Relaxed structures: GeSi3O8

In GeSi3O8, every Si atom was replaced by Ti, Sn or Hf. Each began in the structure of GeSi3O8, and the atoms and the lattice relaxed within its symmetry.

GeTi3O8 (Cmmm), relaxed in PBEsol (VASP):
{"group": "Cmmm", "cell": {"a": 6.434, "b": 6.443, "c": 5.87}, "sites": [["Ge", "2d", 0, 0, 0.5], ["O", "4g", 0.195, 0.5, 0], ["O", "4h", 0.2001, 0.5, 0.5], ["O", "8n", 0, 0.1934, 0.2563], ["Ti", "2a", 0, 0, 0], ["Ti", "4l", 0, 0.5, 0.2515]]}

GeHf3O8 (Cmmm), relaxed in PBEsol (VASP):
{"group": "Cmmm", "cell": {"a": 6.659, "b": 6.682, "c": 6.261}, "sites": [["Ge", "2d", 0, 0, 0.5], ["Hf", "2a", 0, 0, 0], ["Hf", "4l", 0, 0.5, 0.2561], ["O", "4g", 0.1935, 0.5, 0], ["O", "4h", 0.209, 0.5, 0.5], ["O", "8n", 0, 0.1891, 0.267]]}
